Relaxed structures: Fe3As

Films of Fe3As with (0001) faces were cut to different thicknesses. Each has the bulk's composition, and bare surfaces. The in-plane lattice was held at the bulk's, and all atoms relaxed.

The (0001) surface of Fe3As (P63/mmc), 4.2 Å film, spin-polarized, relaxed in r2SCAN:
8
Lattice="5.2161 0 0 -2.6081 4.5173 0 0 0 15.1064" pbc="T T F"
As 2.608 1.506 6.241
Fe 0 1.513 6.601
Fe -1.297 3.761 6.601
Fe 1.297 3.761 6.601
Fe 1.311 0.757 8.505
Fe 3.905 0.757 8.505
Fe 2.608 3.004 8.505
As 0 3.012 8.866

The (0001) surface of Fe3As (P63/mmc), 4.2 Å film, spin-polarized, relaxed in PBEsol:
8
Lattice="5.0079 0 0 -2.504 4.337 0 0 0 15.1064" pbc="T T F"
As 2.504 1.446 6.296
Fe 0 1.443 6.595
Fe -1.254 3.615 6.595
Fe 1.254 3.615 6.595
Fe 1.25 0.722 8.511
Fe 3.758 0.722 8.511
Fe 2.504 2.894 8.511
As 0 2.891 8.81

The (0001) surface of Fe3As (P63/mmc), 6.3 Å film, spin-polarized, relaxed in r2SCAN:
12
Lattice="5.2161 0 0 -2.6081 4.5173 0 0 0 17.2128" pbc="T T F"
As 2.608 1.506 6.239
Fe 0 1.487 6.503
Fe -1.32 3.774 6.503
Fe 1.32 3.774 6.503
Fe 1.255 0.724 8.606
Fe 3.961 0.724 8.606
As 0 3.012 8.606
Fe 2.608 3.069 8.606
Fe 0 1.487 10.71
Fe -1.32 3.774 10.71
Fe 1.32 3.774 10.71
As 2.608 1.506 10.974

The (0001) surface of Fe3As (P63/mmc), 6.3 Å film, spin-polarized, relaxed in PBEsol:
12
Lattice="5.0079 0 0 -2.504 4.337 0 0 0 17.2128" pbc="T T F"
As 2.504 1.446 6.37
Fe 0 1.407 6.56
Fe -1.285 3.633 6.56
Fe 1.285 3.633 6.56
Fe 1.261 0.728 8.606
Fe 3.746 0.728 8.606
As 0 2.891 8.606
Fe 2.504 2.88 8.606
Fe 0 1.407 10.653
Fe -1.285 3.633 10.653
Fe 1.285 3.633 10.653
As 2.504 1.446 10.842

The (0001) surface of Fe3As (P63/mmc), 8.4 Å film, spin-polarized, relaxed in r2SCAN:
16
Lattice="5.2161 0 0 -2.6081 4.5173 0 0 0 19.3191" pbc="T T F"
As 2.608 1.506 6.291
Fe 0 1.477 6.506
Fe -1.329 3.779 6.506
Fe 1.329 3.779 6.506
Fe 1.248 0.721 8.581
Fe 3.968 0.721 8.581
As 0 3.012 8.614
Fe 2.608 3.076 8.581
Fe 0 1.441 10.739
As 2.608 1.506 10.705
Fe -1.36 3.797 10.739
Fe 1.36 3.797 10.739
Fe 1.279 0.738 12.813
Fe 3.937 0.738 12.813
Fe 2.608 3.04 12.813
As 0 3.012 13.028

The (0001) surface of Fe3As (P63/mmc), 8.4 Å film, spin-polarized, relaxed in PBEsol:
16
Lattice="5.0079 0 0 -2.504 4.337 0 0 0 19.3191" pbc="T T F"
As 2.504 1.446 6.35
Fe 0 1.408 6.572
Fe -1.285 3.633 6.572
Fe 1.285 3.633 6.572
Fe 1.252 0.723 8.588
Fe 3.756 0.723 8.588
As 0 2.891 8.641
Fe 2.504 2.891 8.588
Fe 0 1.446 10.731
As 2.504 1.446 10.678
Fe -1.252 3.614 10.731
Fe 1.252 3.614 10.731
Fe 1.219 0.704 12.747
Fe 3.789 0.704 12.747
Fe 2.504 2.929 12.747
As 0 2.891 12.97

The (0001) surface of Fe3As (P63/mmc), 10.5 Å film, spin-polarized, relaxed in r2SCAN:
20
Lattice="5.2161 0 0 -2.6081 4.5173 0 0 0 21.4255" pbc="T T F"
As 2.608 1.506 6.267
Fe 0 1.476 6.507
Fe -1.33 3.779 6.507
Fe 1.33 3.779 6.507
Fe 1.257 0.726 8.558
Fe 3.959 0.726 8.558
As 0 3.012 8.626
Fe 2.608 3.066 8.558
Fe 0 1.427 10.713
As 2.608 1.506 10.713
Fe -1.372 3.804 10.713
Fe 1.372 3.804 10.713
As 0 3.012 12.8
Fe 1.257 0.726 12.868
Fe 3.959 0.726 12.868
Fe 2.608 3.066 12.868
Fe 0 1.476 14.919
Fe -1.33 3.779 14.919
Fe 1.33 3.779 14.919
As 2.608 1.506 15.158

The (0001) surface of Fe3As (P63/mmc), 10.5 Å film, spin-polarized, relaxed in PBEsol:
20
Lattice="5.0079 0 0 -2.504 4.337 0 0 0 21.4255" pbc="T T F"
As 2.504 1.446 6.345
Fe 0 1.41 6.562
Fe -1.283 3.632 6.562
Fe 1.283 3.632 6.562
Fe 1.254 0.724 8.583
Fe 3.754 0.724 8.583
As 0 2.891 8.633
Fe 2.504 2.889 8.583
Fe 0 1.423 10.713
As 2.504 1.446 10.713
Fe -1.272 3.626 10.713
Fe 1.272 3.626 10.713
Fe 1.254 0.724 12.842
Fe 3.754 0.724 12.842
As 0 2.891 12.792
Fe 2.504 2.889 12.842
Fe 0 1.41 14.864
Fe -1.283 3.632 14.864
Fe 1.283 3.632 14.864
As 2.504 1.446 15.081
